Relaxed structures: SiGe7

In SiGe7, one Si atom in 4 was replaced by As or In. All runs used one cell of 32 atoms, in which the atoms and the lattice relaxed.

As substituting for Si in SiGe7 (P3m1), 1 in 4, relaxed in PBEsol (GPAW):
{"group": "P3m1", "cell": {"a": 8.033, "c": 13.056}, "sites": [["As", "1b", "1/3", "2/3", 0.1545], ["Ge", "1a", 0, 0, 0.095], ["Ge", "1a", 0, 0, 0.4064], ["Ge", "1a", 0, 0, 0.5944], ["Ge", "1a", 0, 0, 0.9069], ["Ge", "1b", "1/3", "2/3", 0.3462], ["Ge", "1c", "2/3", "1/3", 0.6541], ["Ge", "1c", "2/3", "1/3", 0.8446], ["Ge", "3d", 0.0003, 0.5002, 0.9066], ["Ge", "3d", 0.0007, 0.5004, 0.5929], ["Ge", "3d", 0.1665, 0.333, 0.845], ["Ge", "3d", 0.1668, 0.3336, 0.6553], ["Ge", "3d", 0.3318, 0.1659, 0.3424], ["Ge", "3d", 0.5011, 0.0023, 0.4044], ["Ge", "3d", 0.5063, 0.0127, 0.095], ["Si", "3d", 0.3295, 0.1648, 0.1576]]}

In substituting for Si in SiGe7 (P3m1), 1 in 4, relaxed in PBEsol (GPAW):
{"group": "P3m1", "cell": {"a": 8.015, "c": 13.177}, "sites": [["Ge", "1a", 0, 0, 0.0972], ["Ge", "1a", 0, 0, 0.4034], ["Ge", "1a", 0, 0, 0.5909], ["Ge", "1a", 0, 0, 0.9097], ["Ge", "1b", "1/3", "2/3", 0.3515], ["Ge", "1c", "2/3", "1/3", 0.6562], ["Ge", "1c", "2/3", "1/3", 0.8405], ["Ge", "3d", 0.1664, 0.3327, 0.6561], ["Ge", "3d", 0.1665, 0.3329, 0.845], ["Ge", "3d", 0.3349, 0.1674, 0.3404], ["Ge", "3d", 0.5007, 0.0014, 0.4082], ["Ge", "3d", 0.501, 0.0019, 0.5937], ["Ge", "3d", 0.5019, 0.0039, 0.9072], ["Ge", "3d", 0.5067, 0.0135, 0.092], ["In", "1b", "1/3", "2/3", 0.1579], ["Si", "3d", 0.3363, 0.1681, 0.155]]}
